Relaxed structures: Ta5Ga3

In Ta5Ga3, every Ga atom was replaced by Al, Zn or Sn. Each began in the structure of Ta5Ga3, and the atoms and the lattice relaxed within its symmetry.

Ta5Al3 (I4/mcm), relaxed in PBEsol (VASP):
{"group": "I4/mcm", "cell": {"a": 10.273, "c": 5.068}, "sites": [["Al", "4a", 0, 0, 0.25], ["Al", "8h", 0.1664, 0.3336, 0.5], ["Ta", "4b", 0, 0.5, 0.25], ["Ta", "16k", 0.0749, 0.2225, 0]]}

Ta5Zn3 (I4/mcm), relaxed in PBEsol (VASP):
{"group": "I4/mcm", "cell": {"a": 10.161, "c": 4.987}, "sites": [["Ta", "4b", 0, 0.5, 0.25], ["Ta", "16k", 0.0771, 0.2211, 0], ["Zn", "4a", 0, 0, 0.25], ["Zn", "8h", 0.1657, 0.3343, 0.5]]}

Ta5Sn3 (I4/mcm), relaxed in PBEsol (VASP):
{"group": "I4/mcm", "cell": {"a": 10.613, "c": 5.331}, "sites": [["Sn", "4a", 0, 0, 0.25], ["Sn", "8h", 0.17, 0.33, 0.5], ["Ta", "4b", 0, 0.5, 0.25], ["Ta", "16k", 0.0733, 0.2349, 0]]}

Ta5Al3 (I4/mcm), held on the lattice of Ta5Ga3, relaxed in r2SCAN (VASP):
{"group": "I4/mcm", "cell": {"a": 10.215, "c": 5.095}, "sites": [["Al", "4a", 0, 0, 0.25], ["Al", "8h", 0.1659, 0.3341, 0.5], ["Ta", "4b", 0, 0.5, 0.25], ["Ta", "16k", 0.0753, 0.2221, 0]]}

Ta5Al3 (I4/mcm), held on the lattice of Ta5Ga3, relaxed in PBEsol (VASP):
{"group": "I4/mcm", "cell": {"a": 10.167, "c": 5.057}, "sites": [["Al", "4a", 0, 0, 0.25], ["Al", "8h", 0.1663, 0.3337, 0.5], ["Ta", "4b", 0, 0.5, 0.25], ["Ta", "16k", 0.0753, 0.2225, 0]]}
